Relaxed structures: Pd4AuIn

Hydrostatic pressure was applied to Pd4AuIn. The atoms and the lattice relaxed at each pressure.

Pd4AuIn (C2/m), relaxed in TM (VASP):
{"group": "C2/m", "cell": {"a": 8.882, "b": 3.934, "c": 5.709, "beta": 108.28}, "sites": [["Au", "2a", 0, 0, 0], ["In", "2c", 0, 0, 0.5], ["Pd", "4i", 0.1658, 0.5, 0.3327], ["Pd", "4i", 0.1679, 0.5, 0.8337]]}

Pd4AuIn (C2/m), relaxed in r2SCAN+SOC (our DFT code):
{"group": "C2/m", "cell": {"a": 8.918, "b": 3.932, "c": 5.768, "beta": 108.32}, "sites": [["Au", "2a", 0, 0, 0], ["In", "2c", 0, 0, 0.5], ["Pd", "4i", 0.1653, 0.5, 0.3329], ["Pd", "4i", 0.1674, 0.5, 0.8328]]}

Pd4AuIn (C2/m), relaxed in HSE06 (our DFT code):
{"group": "C2/m", "cell": {"a": 8.96, "b": 3.899, "c": 5.828, "beta": 108.64}, "sites": [["Au", "2a", 0, 0, 0], ["In", "2c", 0, 0, 0.5], ["Pd", "4i", 0.1648, 0.5, 0.3337], ["Pd", "4i", 0.1668, 0.5, 0.8314]]}

Pd4AuIn (C2/m), at 3 GPa, relaxed in r2SCAN (our DFT code):
{"group": "C2/m", "cell": {"a": 8.876, "b": 3.915, "c": 5.731, "beta": 108.34}, "sites": [["Au", "2a", 0, 0, 0], ["In", "2c", 0, 0, 0.5], ["Pd", "4i", 0.1656, 0.5, 0.3333], ["Pd", "4i", 0.1674, 0.5, 0.8325]]}

Pd4AuIn (C2/m), at 3 GPa, relaxed in PBEsol (our DFT code):
{"group": "C2/m", "cell": {"a": 8.798, "b": 3.903, "c": 5.665, "beta": 108.23}, "sites": [["Au", "2a", 0, 0, 0], ["In", "2c", 0, 0, 0.5], ["Pd", "4i", 0.1659, 0.5, 0.3327], ["Pd", "4i", 0.168, 0.5, 0.8338]]}

Pd4AuIn (C2/m), at 3 GPa, relaxed in TM (VASP):
{"group": "C2/m", "cell": {"a": 8.832, "b": 3.916, "c": 5.674, "beta": 108.26}, "sites": [["Au", "2a", 0, 0, 0], ["In", "2c", 0, 0, 0.5], ["Pd", "4i", 0.166, 0.5, 0.3327], ["Pd", "4i", 0.1679, 0.5, 0.8337]]}

Pd4AuIn (C2/m), at 3 GPa, relaxed in r2SCAN+SOC (our DFT code):
{"group": "C2/m", "cell": {"a": 8.868, "b": 3.913, "c": 5.727, "beta": 108.3}, "sites": [["Au", "2a", 0, 0, 0], ["In", "2c", 0, 0, 0.5], ["Pd", "4i", 0.1655, 0.5, 0.3329], ["Pd", "4i", 0.1674, 0.5, 0.8329]]}

Pd4AuIn (C2/m), at 3 GPa, relaxed in HSE06 (our DFT code):
{"group": "C2/m", "cell": {"a": 8.905, "b": 3.88, "c": 5.783, "beta": 108.59}, "sites": [["Au", "2a", 0, 0, 0], ["In", "2c", 0, 0, 0.5], ["Pd", "4i", 0.165, 0.5, 0.3337], ["Pd", "4i", 0.1669, 0.5, 0.8317]]}

Pd4AuIn (C2/m), at 6 GPa, relaxed in r2SCAN (our DFT code):
{"group": "C2/m", "cell": {"a": 8.83, "b": 3.897, "c": 5.694, "beta": 108.32}, "sites": [["Au", "2a", 0, 0, 0], ["In", "2c", 0, 0, 0.5], ["Pd", "4i", 0.1657, 0.5, 0.3333], ["Pd", "4i", 0.1674, 0.5, 0.8326]]}

Pd4AuIn (C2/m), at 6 GPa, relaxed in PBEsol (our DFT code):
{"group": "C2/m", "cell": {"a": 8.757, "b": 3.886, "c": 5.633, "beta": 108.22}, "sites": [["Au", "2a", 0, 0, 0], ["In", "2c", 0, 0, 0.5], ["Pd", "4i", 0.166, 0.5, 0.3328], ["Pd", "4i", 0.168, 0.5, 0.8338]]}

Pd4AuIn (C2/m), at 6 GPa, relaxed in TM (VASP):
{"group": "C2/m", "cell": {"a": 8.79, "b": 3.898, "c": 5.643, "beta": 108.24}, "sites": [["Au", "2a", 0, 0, 0], ["In", "2c", 0, 0, 0.5], ["Pd", "4i", 0.166, 0.5, 0.3328], ["Pd", "4i", 0.1679, 0.5, 0.8337]]}

Pd4AuIn (C2/m), at 6 GPa, relaxed in r2SCAN+SOC (our DFT code):
{"group": "C2/m", "cell": {"a": 8.822, "b": 3.896, "c": 5.69, "beta": 108.28}, "sites": [["Au", "2a", 0, 0, 0], ["In", "2c", 0, 0, 0.5], ["Pd", "4i", 0.1656, 0.5, 0.333], ["Pd", "4i", 0.1675, 0.5, 0.8329]]}

Pd4AuIn (C2/m), at 6 GPa, relaxed in HSE06 (our DFT code):
{"group": "C2/m", "cell": {"a": 8.855, "b": 3.863, "c": 5.742, "beta": 108.56}, "sites": [["Au", "2a", 0, 0, 0], ["In", "2c", 0, 0, 0.5], ["Pd", "4i", 0.1651, 0.5, 0.3337], ["Pd", "4i", 0.167, 0.5, 0.8318]]}

Pd4AuIn (C2/m), at 9 GPa, relaxed in r2SCAN (our DFT code):
{"group": "C2/m", "cell": {"a": 8.788, "b": 3.881, "c": 5.66, "beta": 108.3}, "sites": [["Au", "2a", 0, 0, 0], ["In", "2c", 0, 0, 0.5], ["Pd", "4i", 0.1659, 0.5, 0.3334], ["Pd", "4i", 0.1675, 0.5, 0.8327]]}

Pd4AuIn (C2/m), at 9 GPa, relaxed in PBEsol (our DFT code):
{"group": "C2/m", "cell": {"a": 8.718, "b": 3.87, "c": 5.604, "beta": 108.22}, "sites": [["Au", "2a", 0, 0, 0], ["In", "2c", 0, 0, 0.5], ["Pd", "4i", 0.1661, 0.5, 0.3329], ["Pd", "4i", 0.168, 0.5, 0.8338]]}

Pd4AuIn (C2/m), at 9 GPa, relaxed in TM (VASP):
{"group": "C2/m", "cell": {"a": 8.75, "b": 3.882, "c": 5.614, "beta": 108.23}, "sites": [["Au", "2a", 0, 0, 0], ["In", "2c", 0, 0, 0.5], ["Pd", "4i", 0.1661, 0.5, 0.3329], ["Pd", "4i", 0.1679, 0.5, 0.8337]]}

Pd4AuIn (C2/m), at 9 GPa, relaxed in r2SCAN+SOC (our DFT code):
{"group": "C2/m", "cell": {"a": 8.78, "b": 3.88, "c": 5.657, "beta": 108.26}, "sites": [["Au", "2a", 0, 0, 0], ["In", "2c", 0, 0, 0.5], ["Pd", "4i", 0.1657, 0.5, 0.333], ["Pd", "4i", 0.1675, 0.5, 0.833]]}

Pd4AuIn (C2/m), at 9 GPa, relaxed in HSE06 (our DFT code):
{"group": "C2/m", "cell": {"a": 8.81, "b": 3.847, "c": 5.706, "beta": 108.53}, "sites": [["Au", "2a", 0, 0, 0], ["In", "2c", 0, 0, 0.5], ["Pd", "4i", 0.1653, 0.5, 0.3337], ["Pd", "4i", 0.1671, 0.5, 0.832]]}

Pd4AuIn (C2/m), at 12 GPa, relaxed in r2SCAN (our DFT code):
{"group": "C2/m", "cell": {"a": 8.748, "b": 3.866, "c": 5.63, "beta": 108.29}, "sites": [["Au", "2a", 0, 0, 0], ["In", "2c", 0, 0, 0.5], ["Pd", "4i", 0.1659, 0.5, 0.3334], ["Pd", "4i", 0.1675, 0.5, 0.8327]]}

Pd4AuIn (C2/m), at 12 GPa, relaxed in PBEsol (our DFT code):
{"group": "C2/m", "cell": {"a": 8.682, "b": 3.854, "c": 5.578, "beta": 108.21}, "sites": [["Au", "2a", 0, 0, 0], ["In", "2c", 0, 0, 0.5], ["Pd", "4i", 0.1661, 0.5, 0.3329], ["Pd", "4i", 0.168, 0.5, 0.8337]]}

Pd4AuIn (C2/m), at 12 GPa, relaxed in TM (VASP):
{"group": "C2/m", "cell": {"a": 8.711, "b": 3.867, "c": 5.587, "beta": 108.2}, "sites": [["Au", "2a", 0, 0, 0], ["In", "2c", 0, 0, 0.5], ["Pd", "4i", 0.1661, 0.5, 0.3329], ["Pd", "4i", 0.1679, 0.5, 0.8337]]}

Pd4AuIn (C2/m), at 12 GPa, relaxed in r2SCAN+SOC (our DFT code):
{"group": "C2/m", "cell": {"a": 8.74, "b": 3.865, "c": 5.626, "beta": 108.25}, "sites": [["Au", "2a", 0, 0, 0], ["In", "2c", 0, 0, 0.5], ["Pd", "4i", 0.1658, 0.5, 0.3331], ["Pd", "4i", 0.1675, 0.5, 0.833]]}

Pd4AuIn (C2/m), at 12 GPa, relaxed in HSE06 (our DFT code):
{"group": "C2/m", "cell": {"a": 8.768, "b": 3.833, "c": 5.673, "beta": 108.51}, "sites": [["Au", "2a", 0, 0, 0], ["In", "2c", 0, 0, 0.5], ["Pd", "4i", 0.1654, 0.5, 0.3337], ["Pd", "4i", 0.1671, 0.5, 0.8321]]}
